Computed properties of In3GaSe4 (R3m)

The starting structure is that of InSe (R3m), with 1/4 of the In replaced by Ga in one ordered arrangement.

Method
The geometry is from HSE06+D3 (VASP, 450 eV cutoff) under symmetry constraints. Single-point runs followed with G0W0@r2SCAN (VASP). Values from r2SCAN+D3(BJ) (VASP) follow a separate relaxation.

Computing times, on virtual CPUs of a shared Intel Xeon server
Method | k-points | One run
HSE06+D3 (VASP) | 3×3×3 | 4.2 min on 12 CPUs
r2SCAN+D3(BJ) (VASP) | 7×7×7 | 5 min on 2 CPUs
r2SCAN-L (VASP) | 7×7×7 | 14 min on 1 CPU
G0W0@r2SCAN (VASP) | 3×3×3 | 11 min on 16 CPUs
evGW0@PBEsol (VASP) | 3×3×3 | 26 min on 16 CPUs
One run is the wall time to compute the 8-atom cell from scratch, at fixed geometry with those k-points, plus any analysis of its bands, orbitals and charges, which differs between methods. Semilocal runs correct the energies, forces and stresses of HSE06+D3 (VASP) for a coarse k-mesh, and a single run's time leaves them out.

The G0W0@r2SCAN gap is rough, as its basis and k-mesh aren't fully converged. HSE06+D3 (VASP): In tests on layered crystals, this functional mostly had a layer's own lattice within 1%, but put the layers 2 to 3% too far apart. The HSE06+D3 k-mesh is coarse, which can put its gap about 0.1 eV off.

Structure
The crystal is trigonal (R3m). Its primitive cell in POSCAR format:
In3GaSe4
1.0
3.9531 0 0
1.9765 -3.4235 0
-1.9765 1.1412 -16.9851
Ga Se In
1 4 3
Direct
0.4991 0.4991 0.4973
0.6909 0.6909 0.0727
0.5856 0.5856 0.7569
0.1868 0.1868 0.5605
0.089 0.089 0.267
0.9443 0.9443 0.8329
0.9989 0.9989 0.9968
0.4476 0.4476 0.3428

Stability
At 0 K, the machine-learned potential PET-MAD-S 1.6+D3(BJ) finds no imaginary vibration in a supercell of 32 atoms.

Properties
Property | HSE06+D3 | G0W0@r2SCAN | r2SCAN+D3(BJ)
Band gap (eV) | 1.22 | 1.37 | 0.77
Formation energy (eV/atom) | n/a | n/a | −0.647
Volume per atom (Å³) | 28.73 | n/a | 28.24
Harmonic-mean electron mass (m_e) | n/a | n/a | 0.122

In HSE06+D3 the gap is direct; the valence edge is mainly Se p. The self-consistent evGW0@PBEsol in the program VASP gives a band gap of 1.15 eV. Rev-vdW-DF2 in the program VASP disagrees on the band gap, giving 0.11 eV. Local-orbital LDA in the program SIESTA disagrees on the band gap, giving 0.32 eV.